Relaxed structures: V2O3

A uniaxial stress strained V2O3 along [0001]. Positive strain is tensile. The atoms and the rest of the lattice relaxed, so that the only stress is the imposed one.

V2O3 (R-3c), -1.5% uniaxial strain along [0001], spin-polarized, relaxed in PBE (VASP):
{"group": "R-3c", "cell": {"a": 4.887, "c": 14.117}, "sites": [["O", "18e", 0, 0.3243, 0.25], ["V", "12c", 0, 0, 0.1591]]}

V2O3 (R-3c), +3% uniaxial strain along [0001], other dimensions held, spin-polarized, relaxed in PBE (VASP):
{"group": "R-3c", "cell": {"a": 4.859, "c": 14.761}, "sites": [["O", "18e", 0, 0.3229, 0.75], ["V", "12c", 0, 0, 0.16]]}
